CeAu6Si2 (P4/mmm)

CeAu6Si2 was modelled from LaAu6Si2 (P4/mmm) by replacing La by Ce.

Structure relaxed by PBEsol in our DFT code. Relaxed separately: the hybrid HSE06 (our DFT code) and the machine-learned potential SevenNet-l3i5.

Computing times, on virtual CPUs of a shared AMD EPYC server
Method | k-points | One run
PBEsol (our DFT code) | 8×8×4 | 2.4 min on 2 CPUs
r2SCAN (VASP) | 8×8×4 | not given
HSE06 (our DFT code) | 8×8×4 | 7.6 min on 16 CPUs
SevenNet-l3i5 | n/a | under 1 s on 1 CPU
One run is the wall time to compute the 9-atom cell from scratch, at fixed geometry with those k-points, plus any analysis of its bands, orbitals and charges, which differs between methods.

In a related crystal, the density of states at E_F still moved on a denser k-mesh. PBEsol: Without U the 4f levels lie too near the Fermi level. HSE06: An open 4f shell can settle in one of several states, which need not be the lowest. HSE06 tends to make a metal's bands too wide and its moments too large, so a GGA is often nearer to measurement. The density of states is a broadened average over interpolated bands, and can be 20% or more from the value at the Fermi level itself. The spins were started parallel, and another order may lie lower. A review of the runs doubts the volume per atom, density of states and formation energy from HSE06 (our DFT code), as the run may have ended in a false, metastable or unconverged electronic or spin state.

Property | Method and value
Formation energy (eV/atom) | PBEsol gives −0.364, HSE06 gives −0.369, SevenNet-l3i5 gives −0.322
Spin moment per atom (μB) | PBEsol gives 0.08, HSE06 gives 0.12
Volume per atom (Å³) | PBEsol gives 17.78, HSE06 gives 18.35, SevenNet-l3i5 gives 18.74
Bulk modulus (GPa) | SevenNet-l3i5 gives 101
Density of states at E_F (states/eV per atom) | PBEsol gives 1.11, HSE06 gives 0.57

It has no band gap in PBEsol, and the states at the Fermi level are mainly Ce f. It has none in HSE06 either.

At 0 K, SevenNet-l3i5 finds no imaginary vibration in a supercell of 36 atoms.

The crystal is tetragonal (P4/mmm). Its primitive cell in extended XYZ format, in Å:
9
Lattice="-4.232 0 0 0 -4.232 0 0 0 8.9335" pbc="T T T"
Si -2.116 -2.116 1.151
Si -2.116 -2.116 7.782
Ce 0 0 0
Au 0 0 4.467
Au -2.116 -2.116 4.467
Au 0 -2.116 2.467
Au 0 -2.116 6.467
Au -2.116 0 2.467
Au -2.116 0 6.467